Relaxed structures from a DFT study of interstitial Ru in SrTiO3 (Pm-3m)

They can include metastable forms and reference structures, such as a clean host or a free molecule. Learned potentials proposed many of the starting structures, and made any amorphous part.

A periodic cell (O36RuSr12Ti12, charge +2, atomic moments summing to 1.9 μB), relaxed in r2SCAN:
61
Lattice="3.9067 7.8133 3.9067 3.9067 3.9067 -7.8133 -3.9067 7.8133 -3.9067" pbc="T T T"
Ti 1.922 9.694 -9.709
O 1.962 15.626 -9.73
O 1.943 11.706 -9.627
Sr -0.04 11.723 -7.85
Sr 3.849 7.767 -7.83
O -1.849 9.739 -7.811
O 1.826 9.723 -7.821
O 2.004 13.718 -7.808
Sr 3.868 15.634 -7.827
O 3.895 9.732 -6.044
O 3.873 17.568 -5.984
Ti 1.944 5.841 -5.88
O 3.912 5.801 -5.875
O 2.019 7.797 -5.896
Ti -1.977 9.825 -5.937
Ti 1.956 9.797 -5.898
O 2.001 11.714 -5.874
O 5.734 11.725 -5.94
O 0.011 13.594 -5.912
Ti 1.933 13.668 -5.903
Ti 5.796 13.672 -5.917
O -1.967 7.826 -5.827
O 0.012 9.753 -5.756
O 3.866 13.744 -5.8
O 1.869 15.624 -5.84
Sr 7.135 11.636 -3.967
Sr 0.005 3.953 -3.918
O 1.986 5.828 -3.919
O -1.88 5.91 -3.888
Sr 0.647 7.824 -3.909
Sr 3.975 7.776 -3.928
O 5.64 9.738 -3.906
O 2.123 9.787 -3.906
O -2.034 9.91 -3.93
Sr 0.002 11.682 -3.933
Sr 3.813 11.725 -3.93
O 1.871 13.673 -3.885
O 5.827 13.69 -3.935
Sr 3.895 15.593 -3.887
Ru -1.975 7.902 -3.826
O 0.004 9.714 -2.08
O 1.93 3.898 -2.018
Ti 1.917 13.616 -2.022
O 3.883 13.696 -1.98
Ti 1.971 5.825 -1.93
O 0.011 5.875 -1.893
O 2.049 7.802 -1.907
Ti 5.81 9.712 -1.942
Ti -1.946 9.777 -1.949
Ti 1.982 9.772 -1.916
O 1.912 11.735 -1.931
O 5.787 11.708 -1.933
O -0.035 13.712 -1.853
O 3.881 9.805 -1.774
O 2.055 5.791 -0.017
Sr 0.004 7.811 -0.034
Sr 3.874 7.788 0.009
O 1.806 9.792 -0.01
Ti 1.89 5.794 1.889
O 3.878 9.74 1.866
O 1.959 11.729 1.924

A periodic cell (O36RuSr12Ti12, charge +4, atomic moments summing to 1.9 μB), relaxed in r2SCAN:
61
Lattice="3.9067 7.8133 3.9067 3.9067 3.9067 -7.8133 -3.9067 7.8133 -3.9067" pbc="T T T"
O 1.792 11.704 -9.854
Ti 1.985 13.776 -9.654
Ti 1.987 9.63 -9.642
Sr -0.018 11.726 -7.87
Sr 0.013 7.775 -7.779
Sr 3.878 7.751 -7.791
O 1.937 9.795 -7.828
O 1.94 13.639 -7.825
Sr 3.902 15.652 -7.804
Ti -1.995 9.874 -6.007
Ti 1.95 5.844 -5.871
O 3.931 5.906 -5.92
O 1.941 7.808 -5.917
O 3.92 9.644 -5.942
Ti 1.949 9.807 -5.856
O 2.092 11.719 -5.864
O 5.69 11.711 -5.922
Ti 1.95 13.659 -5.871
Ti 5.798 13.66 -5.908
O 3.89 13.813 -5.897
O 1.81 15.596 -5.876
O 3.893 17.46 -5.896
O 1.962 3.879 -5.825
O -1.795 7.801 -5.791
O 0.009 9.855 -5.844
O 0.012 13.501 -5.844
Sr 0.022 3.939 -3.95
Sr 7.142 11.692 -3.965
O 2.044 5.818 -3.904
O -1.969 5.923 -3.914
Ru -1.961 7.799 -3.916
Sr 0.675 7.809 -3.871
Sr 3.967 7.823 -3.92
O -1.941 9.675 -3.92
O 5.759 9.705 -3.923
O 2.051 9.797 -3.91
Sr -0.001 11.665 -3.938
Sr 3.84 11.681 -3.913
O 1.962 13.677 -3.915
O 5.767 13.681 -3.928
O 1.966 17.521 -3.912
Ti 1.915 13.542 -2.087
O -1.832 3.901 -1.976
O 1.828 3.882 -1.951
O -0.011 5.974 -1.978
O -0.01 9.619 -1.985
Ti 5.857 9.698 -1.979
O -1.838 11.696 -1.985
Ti 2.007 5.84 -1.927
O 2.119 7.79 -1.911
Ti 2.005 9.753 -1.903
O 3.888 9.858 -1.892
O 1.834 11.714 -1.942
O 3.879 13.597 -1.914
O 0.006 13.791 -1.943
O 1.976 5.808 -0.017
Sr 0.012 7.797 -0.017
Sr 3.888 7.798 -0.006
O 1.927 9.787 -0.003
Ti 1.893 5.841 1.881
O 3.913 9.622 1.957

A periodic cell (O36RuSr12Ti12), relaxed in r2SCAN:
61
Lattice="3.9067 7.8133 3.9067 3.9067 3.9067 -7.8133 -3.9067 7.8133 -3.9067" pbc="T T T"
O 1.948 7.822 -9.732
O 1.978 11.719 -9.625
Sr 0.018 7.808 -7.812
Sr 3.88 7.788 -7.832
O 1.935 9.74 -7.827
O -1.933 9.795 -7.809
Sr -0.014 11.725 -7.822
O 1.926 13.723 -7.816
Sr 3.877 15.643 -7.819
O 3.902 5.808 -5.925
Ti 1.953 5.861 -5.865
O 2.04 7.812 -5.89
Ti 1.977 9.795 -5.921
O 3.911 9.76 -5.945
O 1.992 11.72 -5.905
O 5.781 11.726 -5.931
Ti 1.952 13.674 -5.864
O 3.887 13.718 -5.903
O 3.878 17.598 -5.886
O 0.008 5.917 -5.802
O 5.847 7.81 -5.832
Ti -1.946 9.756 -5.845
O 0.03 9.753 -5.843
O 0.022 13.63 -5.826
O 1.921 15.628 -5.824
Sr 0.019 3.929 -3.896
O 2.057 5.851 -3.909
Ru -1.951 7.819 -3.912
Sr 0.584 7.832 -3.885
Sr 3.981 7.809 -3.896
O 5.748 9.73 -3.909
O 2.066 9.805 -3.915
O -1.934 9.914 -3.912
Sr 0.033 11.707 -3.908
Sr 3.833 11.723 -3.92
Sr 7.231 11.702 -3.93
O 1.985 13.624 -3.912
O 5.758 13.684 -3.915
O 1.932 15.63 -2.106
O 1.961 3.902 -2.001
Ti -1.964 5.868 -1.972
O 0.028 5.863 -1.973
Ti -1.958 9.755 -1.964
O 0.028 9.766 -1.972
O 1.969 11.727 -1.987
Ti 1.956 13.685 -1.952
Ti 1.979 5.815 -1.925
O 2.034 7.813 -1.89
Ti 5.834 9.741 -1.898
Ti 1.981 9.809 -1.923
O 3.905 9.774 -1.878
O 5.776 11.724 -1.929
O -0.025 13.678 -1.942
O 1.97 5.804 -0.009
Sr 0.026 7.824 -0.022
Sr 3.879 7.8 0.013
O 1.939 9.821 0.001
O 1.939 13.538 -0.002
Ti 1.925 5.817 1.918
Ti 1.927 9.812 1.919
O 3.882 9.765 1.964

A periodic cell (O36RuSr12Ti12, charge +1, atomic moments summing to 1 μB), relaxed in r2SCAN:
61
Lattice="3.9067 7.8133 3.9067 3.9067 3.9067 -7.8133 -3.9067 7.8133 -3.9067" pbc="T T T"
Ti 1.919 9.721 -9.774
O 1.962 7.817 -9.726
O 1.944 11.706 -9.659
O 1.962 15.623 -9.713
Sr -0.039 11.723 -7.852
Sr 3.84 7.773 -7.837
O -1.851 9.735 -7.807
O 1.832 9.757 -7.821
O 1.993 13.692 -7.813
Sr 3.861 15.636 -7.829
O 3.899 9.729 -6.042
O 3.866 17.561 -5.97
O 3.904 5.822 -5.876
O -0.019 5.884 -5.861
Ti 1.934 5.851 -5.874
O 2.008 7.805 -5.905
Ti 5.797 9.707 -5.913
Ti -1.974 9.802 -5.884
Ti 1.954 9.793 -5.927
O 2.009 11.716 -5.858
O 5.739 11.727 -5.944
O 0.01 13.592 -5.902
Ti 1.931 13.666 -5.898
Ti 5.801 13.686 -5.913
O 1.867 15.624 -5.858
O 0.019 9.771 -5.757
O 3.87 13.749 -5.813
Sr 7.176 11.655 -3.953
Sr 0.011 3.94 -3.908
O 1.996 5.851 -3.914
Ru -1.972 7.846 -3.866
Sr 0.606 7.845 -3.902
Sr 3.969 7.779 -3.929
O 2.133 9.77 -3.902
O 5.644 9.751 -3.906
O -2.014 9.949 -3.929
Sr 0.018 11.691 -3.927
Sr 3.808 11.728 -3.927
O 1.887 13.673 -3.892
O 5.806 13.673 -3.918
Sr 3.895 15.602 -3.892
O 0.012 9.728 -2.056
O 1.926 3.897 -2.04
Ti -1.96 9.764 -1.984
O 1.919 11.725 -1.995
Ti 1.921 13.636 -1.985
O 1.941 15.631 -1.977
Ti 1.965 5.822 -1.929
O 0.014 5.878 -1.906
O 2.044 7.803 -1.888
Ti 5.81 9.723 -1.917
Ti 1.98 9.786 -1.93
O 5.792 11.715 -1.916
O -0.04 13.705 -1.863
O 3.886 9.802 -1.769
O 2.046 5.776 -0.016
Sr -0.005 7.815 -0.042
Sr 3.883 7.786 0.021
O 1.823 9.831 -0.001
O 1.991 13.553 0.006
O 3.877 9.742 1.887

A periodic cell (O36RuSr12Ti12, charge +3, atomic moments summing to 2.8 μB), relaxed in r2SCAN:
61
Lattice="3.9067 7.8133 3.9067 3.9067 3.9067 -7.8133 -3.9067 7.8133 -3.9067" pbc="T T T"
Ti 1.932 9.66 -9.665
Ti 1.951 13.766 -9.678
Sr -0.036 11.741 -7.861
Sr 3.866 7.753 -7.811
O -1.869 9.744 -7.812
O 1.846 9.78 -7.828
O 2.004 13.669 -7.824
Sr 3.882 15.653 -7.801
O 3.902 9.723 -6.02
Ti -1.985 9.863 -5.979
O 3.877 17.568 -5.956
O 3.913 5.833 -5.851
Ti 1.931 5.851 -5.874
O 2.002 7.811 -5.897
Ti 1.949 9.809 -5.874
O 2.01 11.722 -5.87
O 5.737 11.721 -5.928
O 0.013 13.592 -5.915
Ti 1.93 13.667 -5.868
Ti 5.796 13.675 -5.91
O 1.875 15.617 -5.862
O -1.959 7.812 -5.847
O 0.009 9.765 -5.778
O 3.872 13.746 -5.816
Sr -0.003 3.953 -3.927
O 1.974 5.825 -3.902
O -1.903 5.876 -3.904
Ru -1.973 7.812 -3.91
Sr 0.651 7.843 -3.888
Sr 3.967 7.806 -3.908
O -2.026 9.747 -3.92
O 5.679 9.736 -3.914
O 2.108 9.788 -3.909
Sr -0.014 11.676 -3.937
Sr 3.811 11.716 -3.923
Sr 7.138 11.68 -3.94
O 1.877 13.667 -3.905
O 5.815 13.697 -3.927
Sr 3.896 15.591 -3.876
O 0 9.717 -2.053
Ti 1.909 13.572 -2.054
O -1.944 3.914 -1.97
O 1.925 3.889 -1.95
O -1.968 7.807 -1.973
Ti 5.815 9.711 -1.959
O -1.935 11.709 -1.972
O 3.876 13.692 -1.971
Ti 1.968 5.842 -1.926
O 0.007 5.878 -1.896
O 2.05 7.801 -1.901
Ti 1.975 9.772 -1.904
O 1.91 11.723 -1.943
O 5.789 11.711 -1.928
O -0.026 13.716 -1.863
O 3.884 9.801 -1.804
O 2.051 5.814 -0.009
Sr -0.005 7.809 -0.027
Sr 3.875 7.803 0.005
O 1.83 9.799 -0.004
Ti 1.888 5.838 1.881
O 3.881 9.737 1.88

A periodic cell (O36RuSr12Ti12, charge +4, atomic moments summing to 1.9 μB), relaxed in r2SCAN:
61
Lattice="3.9067 7.8133 3.9067 3.9067 3.9067 -7.8133 -3.9067 7.8133 -3.9067" pbc="T T T"
O 0.019 9.844 -9.781
Sr 0.829 7.913 -7.866
Sr 3.887 3.91 -7.774
O 2.106 5.824 -7.754
O 2.036 9.915 -7.78
Sr 0.055 11.635 -7.766
Sr 3.917 11.688 -7.791
O 2.071 13.67 -7.769
Sr 3.909 15.57 -7.662
Ti 1.97 13.568 -5.913
Ti 2.155 5.858 -5.822
O 2.13 7.808 -5.817
O 5.692 7.792 -5.799
O 0.012 9.678 -5.769
Ti 5.829 9.728 -5.842
Ti 2.004 9.788 -5.764
O 3.913 9.882 -5.821
O 1.857 11.728 -5.759
O 5.924 11.683 -5.789
O 3.918 5.689 -5.66
Ti -1.955 9.851 -5.723
O 3.878 13.613 -5.698
O 2.061 15.567 -5.598
O 1.664 5.878 -3.967
O -1.75 5.855 -3.899
Sr 0.021 7.849 -3.939
Sr 3.924 7.846 -3.874
O -2.043 9.843 -3.865
O 2.029 9.773 -3.857
Sr -0.047 11.702 -3.896
Sr 3.949 11.767 -3.894
O 1.468 13.659 -3.915
Sr -0.002 3.836 -3.825
O 5.778 9.692 -3.804
O 2.081 17.335 -3.812
Ru 2.196 15.398 -3.629
O 3.463 14.179 -2.582
O 3.838 5.932 -2.175
Ti 1.959 5.865 -2.06
O 2.01 3.89 -2.032
Ti -1.837 5.957 -1.951
O -1.829 7.848 -2.001
O 1.813 7.807 -1.963
Ti 5.885 9.829 -1.98
O 0.001 9.929 -2.006
O 0.019 5.79 -1.85
Ti 1.991 9.741 -1.943
Ti -1.852 9.801 -1.906
O 2.152 11.713 -1.917
O 5.692 11.71 -1.867
O 3.901 9.617 -1.794
Ti 1.815 13.5 -1.772
O 1.677 15.655 -1.791
O -0.045 13.486 -1.72
Sr 0.126 3.975 0.009
O 1.999 5.786 0.035
Sr 3.425 7.778 -0.038
O 1.82 9.722 0.031
O 3.903 9.836 1.883
O 1.999 11.719 1.863
Ti 2.008 9.743 1.953

A periodic cell (O36RuSr12Ti12, charge +4, atomic moments summing to 3.7 μB), relaxed in r2SCAN:
61
Lattice="3.9067 7.8133 3.9067 3.9067 3.9067 -7.8133 -3.9067 7.8133 -3.9067" pbc="T T T"
O -0.009 9.811 -9.775
O 2.096 5.844 -7.775
O -1.861 9.703 -7.791
O 1.999 9.826 -7.776
Sr 0.028 11.668 -7.797
Sr 3.867 11.675 -7.799
O 2.029 13.647 -7.779
Sr 0.699 7.822 -7.742
Sr 3.933 15.598 -7.735
Ti 1.959 13.547 -5.941
Ti 2.043 5.85 -5.796
O 2.104 7.805 -5.788
O 5.749 7.792 -5.81
O -0.012 9.651 -5.802
Ti 5.882 9.72 -5.834
Ti 2.034 9.765 -5.761
O 3.896 9.839 -5.821
O 1.872 11.715 -5.788
O 5.834 11.708 -5.801
O 1.972 15.622 -5.791
O 3.917 5.726 -5.737
Ti -1.906 9.872 -5.716
O 3.857 13.684 -5.691
O 1.88 5.838 -3.893
O -1.902 5.877 -3.882
Sr -3.89 7.832 -3.908
Sr 0.041 7.81 -3.881
Sr 3.911 7.809 -3.865
O 5.795 9.746 -3.869
O -2.027 9.77 -3.88
O 1.99 9.776 -3.862
Sr 0.012 11.751 -3.851
Sr 3.945 11.766 -3.901
O 1.789 13.716 -3.872
Ru 2.012 15.606 -3.882
Sr 0.004 3.862 -3.843
O -1.939 3.905 -1.965
O 2.017 3.891 -1.963
Ti 1.944 5.857 -1.986
O 3.889 5.93 -1.982
O 1.82 7.805 -1.952
O -0.018 9.868 -2.003
Ti 5.867 9.882 -2.048
O 3.876 13.786 -2.042
O 1.835 15.618 -1.98
O 0.006 5.779 -1.924
Ti -1.904 5.909 -1.912
O -1.864 7.814 -1.946
Ti -1.914 9.77 -1.92
Ti 1.948 9.764 -1.944
O 2.025 11.718 -1.931
O 5.76 11.715 -1.909
O -0.023 13.602 -1.864
O 3.893 9.674 -1.829
Ti 1.999 13.553 -1.796
Sr 0.096 3.942 0.041
O 1.925 5.799 0.026
Sr 3.286 7.798 0.003
O 1.81 9.757 0.03
O 3.917 9.767 1.866
Ti 1.998 9.768 1.987

A periodic cell (O36RuSr12Ti12, charge +2, atomic moments summing to 1.9 μB), relaxed in r2SCAN:
61
Lattice="3.9067 7.8133 3.9067 3.9067 3.9067 -7.8133 -3.9067 7.8133 -3.9067" pbc="T T T"
O 1.952 15.619 -9.756
O 1.952 7.825 -9.749
Ti 1.952 9.711 -9.716
Ti 1.957 13.715 -9.727
Sr 0.011 7.8 -7.795
Sr 3.879 7.779 -7.819
O -1.922 9.78 -7.809
O 1.924 9.766 -7.829
Sr -0.015 11.733 -7.838
O 1.926 13.698 -7.825
Sr 3.881 15.654 -7.812
O 3.909 9.754 -5.955
O 3.921 5.792 -5.947
Ti 1.952 5.861 -5.862
O 2.043 7.811 -5.896
Ti -1.955 9.819 -5.913
Ti 1.976 9.804 -5.892
O 1.989 11.72 -5.893
O 5.77 11.725 -5.931
Ti 1.953 13.673 -5.862
O 3.885 13.724 -5.904
Ti 5.821 13.698 -5.898
O 3.892 17.608 -5.896
O -0.011 5.931 -5.78
O 0.018 9.738 -5.829
O 0.025 13.624 -5.824
O 1.922 15.626 -5.837
Sr 0.028 3.941 -3.906
O 2.072 5.853 -3.908
Ru -1.953 7.825 -3.927
Sr 0.669 7.833 -3.879
Sr 3.991 7.82 -3.894
O 5.741 9.729 -3.909
O -1.927 9.842 -3.92
O 2.074 9.805 -3.911
Sr 0.028 11.694 -3.913
Sr 3.822 11.713 -3.922
Sr 7.147 11.697 -3.929
O 1.984 13.637 -3.905
O 5.746 13.686 -3.915
O 1.96 3.901 -1.989
O 0.022 5.869 -1.978
O 0.022 9.749 -1.984
O 1.959 11.73 -1.963
Ti 1.948 13.634 -2
O 1.916 15.632 -2.034
Ti 1.99 5.831 -1.92
O -1.909 7.81 -1.916
O 2.048 7.81 -1.885
Ti 5.835 9.731 -1.921
Ti 1.99 9.796 -1.906
O 3.907 9.779 -1.867
O 5.769 11.727 -1.927
O -0.019 13.695 -1.928
O 1.978 5.8 -0.009
Sr 0.021 7.821 -0.025
Sr 3.884 7.805 0.016
O 1.934 9.823 0.005
O 1.93 13.623 0.005
Ti 1.914 5.83 1.904
O 3.889 9.757 1.974

A periodic cell (O36RuSr12Ti12, charge +2, atomic moments summing to 1.9 μB), relaxed in r2SCAN:
61
Lattice="3.9067 7.8133 3.9067 3.9067 3.9067 -7.8133 -3.9067 7.8133 -3.9067" pbc="T T T"
O 0.016 9.806 -9.787
Sr 3.901 3.91 -7.807
O 2.119 5.836 -7.777
Sr 0.664 7.806 -7.794
O -1.856 9.807 -7.776
O 1.994 9.827 -7.779
Sr 0.031 11.671 -7.79
Sr 3.839 11.692 -7.816
O 2.044 13.686 -7.758
O 0.016 5.934 -5.938
Ti 1.972 13.612 -5.898
Ti 2.022 5.833 -5.812
O 2.105 7.807 -5.802
O 5.735 7.812 -5.778
O 0.015 9.674 -5.785
Ti 5.869 9.722 -5.827
Ti -1.92 9.79 -5.789
Ti 2.015 9.783 -5.801
O 3.901 9.855 -5.825
O 1.877 11.735 -5.813
O 5.855 11.699 -5.786
O 3.922 5.726 -5.715
O 3.897 13.652 -5.703
O 2.006 15.622 -5.724
O -1.99 7.802 -5.62
O -1.884 5.793 -3.866
O 1.879 5.831 -3.897
Sr 0.04 7.804 -3.899
Sr 3.902 7.808 -3.866
O 2.001 9.791 -3.876
O -2.048 9.86 -3.859
Sr -0.007 11.749 -3.893
Sr 3.938 11.746 -3.894
O 1.838 13.632 -3.855
O 5.802 9.72 -3.845
Ru 1.951 15.627 -3.737
O -1.906 3.881 -1.956
Ti 1.933 5.819 -1.996
Ti -1.916 5.895 -1.977
O 3.879 5.94 -1.985
O -1.855 7.823 -1.962
O 1.792 7.809 -1.983
Ti -1.937 9.778 -1.955
Ti 1.925 9.802 -1.977
Ti 5.858 9.821 -1.992
O -0.025 9.886 -2.021
O 2.014 3.899 -1.937
O 0.004 5.781 -1.911
O 2.026 11.711 -1.904
O 5.785 11.698 -1.922
O -0.016 13.614 -1.865
Ti 1.995 13.629 -1.878
O 3.884 9.681 -1.842
Sr 3.255 7.803 -0.067
Sr 0.095 3.934 0.008
O 1.917 5.793 0.039
O 1.792 9.752 0.028
Sr 0.034 11.713 0.035
Sr 3.894 11.681 0.026
O 3.922 9.737 1.843
Ti 1.983 9.749 1.962

A periodic cell (O78RuSr26Ti26, charge +2, atomic moments summing to 1.9 μB), relaxed in r2SCAN:
131
Lattice="11.72 3.9067 0 0 11.72 -3.9067 3.9067 0 11.72" pbc="T T T"
Ti 9.772 9.742 -1.958
O 11.711 13.683 -2.047
O 1.967 7.815 -1.942
O 5.817 7.804 -1.935
Ti 1.948 9.705 -1.889
Ti 5.893 9.723 -1.921
O 7.833 9.699 -1.945
O 3.914 9.801 -1.921
O 11.727 9.779 -1.927
O 5.955 11.703 -1.908
O 9.748 11.708 -1.943
Ti 9.738 13.63 -1.908
O 1.937 11.718 -1.844
O 7.815 13.675 -1.794
O 1.893 2.061 -0.002
Sr 3.922 3.899 0.003
Sr 7.709 3.919 0
Sr 11.049 3.866 -0.018
O 1.976 5.828 -0.006
O 5.845 5.848 0.005
O 9.7 5.888 -0.005
Sr 3.913 7.791 0.017
Sr 7.818 7.791 0.011
Sr 11.684 7.796 0.002
O 1.884 9.73 0.005
O 5.908 9.741 0.014
O 9.753 9.757 0.009
Sr 3.929 11.712 -0.012
Sr 7.818 11.693 0.009
Sr 11.707 11.689 0.017
O 9.869 13.644 0.013
O 3.919 1.907 1.862
Ti 1.948 5.864 1.945
O 1.952 7.802 1.944
O 3.906 9.767 1.888
Ti 5.852 9.761 1.937
Ti 9.759 9.76 1.943
O 11.722 9.751 1.931
O 1.956 11.713 1.944
O 5.863 11.713 1.946
O 7.813 13.667 1.866
Ti 1.962 2.001 1.996
Ti 5.893 1.979 1.99
O 1.967 3.908 1.997
O 5.862 3.9 1.958
O 9.689 3.903 2.001
O 11.714 5.841 1.968
O 3.907 5.856 1.965
Ti 5.852 5.874 1.97
O 7.794 5.883 1.964
Ti 9.738 5.884 1.991
O 5.844 7.813 1.975
O 9.764 7.808 1.957
Ti 1.948 9.761 1.964
O 7.808 9.757 2.002
O 9.769 11.71 1.977
Ti 9.767 13.667 1.952
O 11.723 13.672 2.042
O 2.015 1.987 3.915
O 5.763 1.969 3.918
Sr 3.914 3.922 3.914
Sr 7.818 3.92 3.917
Sr 11.691 3.906 3.901
O 5.863 5.851 3.917
O 9.739 5.874 3.911
Sr 3.893 7.778 3.892
Sr 7.816 7.796 3.905
Sr 11.725 7.806 3.904
O 9.802 9.733 3.899
O 5.803 9.782 3.919
O 13.672 9.775 3.906
Sr 3.881 11.715 3.911
Sr 7.84 11.706 3.914
Sr 11.718 11.689 3.894
O 13.773 13.65 3.896
O 9.667 13.698 3.894
O 11.722 13.664 5.704
Ti 5.865 1.929 5.843
O 9.764 3.906 5.842
O 11.725 5.858 5.823
Ti 5.851 9.69 5.797
Ti 9.799 9.716 5.808
Ti 13.685 9.734 5.843
O 7.825 9.774 5.84
O 9.851 11.707 5.801
Ti 13.638 13.621 5.811
Ti 9.79 13.698 5.807
O 3.914 1.938 5.933
O 5.863 3.904 5.888
Ti 5.863 5.821 5.87
Ti 9.771 5.85 5.868
Ti 13.684 5.847 5.852
O 3.911 5.863 5.85
O 7.81 5.866 5.878
O 5.853 7.825 5.859
O 9.768 7.801 5.854
O 13.697 7.812 5.868
O 11.74 9.727 5.854
O 5.878 11.722 5.873
O 13.67 11.718 5.858
O 3.898 9.797 5.952
O 5.937 1.933 7.816
Sr 3.893 3.91 7.795
Sr 7.823 3.92 7.796
Sr 11.72 3.919 7.799
O 5.841 5.891 7.812
O 9.776 5.857 7.808
O 13.633 5.869 7.801
Sr 3.888 7.804 7.811
Sr 7.839 7.817 7.809
Sr 11.717 7.813 7.796
O 9.837 9.712 7.817
O 5.933 9.777 7.822
O 13.694 9.779 7.816
Sr 8.486 11.716 7.798
Sr 11.823 11.689 7.805
O 13.504 13.644 7.814
O 9.935 13.679 7.814
Ru 5.858 11.774 7.87
O 3.907 1.91 9.737
Ti 5.855 2.006 9.702
O 5.853 3.906 9.708
O 13.579 3.91 9.712
O 7.81 5.84 9.744
Ti 13.633 5.88 9.72
O 9.788 3.907 9.766
Ti 5.857 5.853 9.763
Ti 9.754 5.865 9.769
O 11.702 5.917 9.757
O 13.719 7.809 9.751
O 7.83 1.934 9.859

A periodic cell (O78RuSr26Ti26, charge +4, atomic moments summing to 1.9 μB), relaxed in r2SCAN:
131
Lattice="11.72 3.9067 0 0 11.72 -3.9067 3.9067 0 11.72" pbc="T T T"
Ti 2.006 9.726 -1.951
Ti 5.86 9.831 -1.977
Ti 9.751 9.813 -1.984
O 7.783 9.964 -2.038
O 2.161 11.702 -1.982
O 9.905 11.729 -2.003
O 5.575 11.785 -1.971
Ti 9.852 13.675 -1.972
O 11.732 13.791 -2.034
O 1.865 7.753 -1.857
O 3.894 9.612 -1.901
O 11.727 9.649 -1.882
O 7.812 13.488 -1.819
Sr 7.963 3.945 -0.077
Sr 4.703 4.013 -0.138
Sr 11.214 7.858 -0.071
O 1.532 1.887 -0.042
O 9.822 5.819 -0.016
O 5.942 5.998 -0.016
Sr 3.968 7.816 -0.002
Sr 7.753 7.844 -0.015
O 1.872 9.804 -0.019
O 5.905 9.774 -0.016
O 9.656 9.796 -0.018
Sr 7.832 11.678 0.035
Sr 11.685 11.73 0.006
O 9.856 13.659 -0.019
O 2.018 5.579 0.066
Sr 3.932 11.643 0.063
Ru 2.181 3.652 0.266
O 3.469 2.495 1.343
O 2.027 7.805 1.828
Ti 6.04 1.951 1.924
O 6.008 3.897 1.945
O 7.813 5.959 1.921
Ti 1.943 9.807 1.937
O 3.897 9.815 1.888
O 11.692 9.926 1.884
O 9.645 11.727 1.939
Ti 9.735 13.663 1.92
O 9.616 3.885 1.952
O 3.911 5.764 1.973
Ti 9.706 5.84 1.967
Ti 5.877 5.922 1.964
O 5.78 7.824 1.988
O 9.825 7.808 1.961
O 7.791 9.704 2.011
Ti 5.861 9.782 1.962
Ti 9.755 9.797 1.975
O 5.9 11.732 1.952
O 11.703 13.597 2.014
Ti 1.812 1.764 2.122
O 1.629 3.933 2.092
O 11.68 5.666 2.148
Ti 1.929 5.983 2.052
O 5.61 1.968 3.842
O 2.188 1.884 3.895
Sr 3.901 3.937 3.851
Sr 7.822 3.927 3.903
O 5.917 5.872 3.908
O 9.638 5.858 3.907
Sr 3.928 7.842 3.921
Sr 7.819 7.833 3.904
Sr 11.631 7.844 3.941
O 5.792 9.771 3.918
O 9.799 9.78 3.896
O 13.636 9.84 3.899
Sr 3.887 11.679 3.877
Sr 7.817 11.69 3.873
Sr 11.69 11.74 3.905
O 9.64 13.633 3.872
O 13.746 13.609 3.878
Sr 11.653 3.835 3.988
O 7.772 2.018 5.695
O 11.721 5.902 5.693
O 11.73 13.671 5.727
Ti 5.828 1.966 5.773
O 5.784 3.906 5.818
Ti 5.87 5.831 5.816
O 3.909 5.907 5.817
Ti 9.768 5.866 5.822
O 9.712 7.83 5.837
O 13.717 7.814 5.784
O 7.798 9.826 5.805
O 9.81 11.724 5.828
Ti 9.8 13.642 5.772
Ti 13.679 13.649 5.82
O 9.8 3.905 5.871
O 13.605 3.901 5.874
O 7.798 5.811 5.94
Ti 13.671 5.88 5.888
O 5.899 7.799 5.892
O 3.903 9.722 5.92
Ti 5.866 9.716 5.865
O 11.721 9.733 5.889
Ti 9.76 9.774 5.862
Ti 13.681 9.774 5.878
O 5.795 11.723 5.865
O 13.646 11.716 5.882
O 3.897 1.894 6.004
Sr 11.746 11.735 7.746
O 5.98 2.016 7.798
Sr 3.876 3.917 7.758
Sr 7.869 3.91 7.782
Sr 11.712 3.904 7.792
O 9.847 5.922 7.771
O 13.528 5.895 7.769
Sr 3.906 7.81 7.777
Sr 7.859 7.83 7.773
Sr 11.728 7.862 7.782
O 5.907 9.723 7.829
O 13.718 9.744 7.797
O 9.697 9.819 7.797
Sr 7.827 11.752 7.757
O 9.93 13.671 7.801
O 13.581 13.701 7.801
Sr 15.567 15.571 7.76
O 5.813 5.757 7.859
O 3.873 2.047 9.545
Ti 5.866 1.853 9.624
O 9.852 3.913 9.61
O 13.71 3.907 9.702
Ti 5.878 5.888 9.7
O 7.833 5.9 9.741
Ti 13.685 5.855 9.7
Ti 9.857 5.961 9.663
O 13.533 7.837 9.749
O 9.869 7.863 9.696
O 11.735 5.829 9.779
O 7.808 1.914 9.87
O 5.969 3.838 10.024
